Relaxed structures: ScGaN2

In ScGaN2, every Ga atom was replaced by Al or In. Each began in the structure of ScGaN2, and the atoms and the lattice relaxed within its symmetry.

ScAlN2 (P3m1), held on the lattice of ScGaN2, relaxed in PBEsol (VASP):
{"group": "P3m1", "cell": {"a": 3.359, "c": 5.235}, "sites": [["Al", "1b", "1/3", "2/3", 0.4994], ["N", "1a", 0, 0, 0.4018], ["N", "1b", "1/3", "2/3", 0.863], ["Sc", "1a", 0, 0, 0.9858]]}
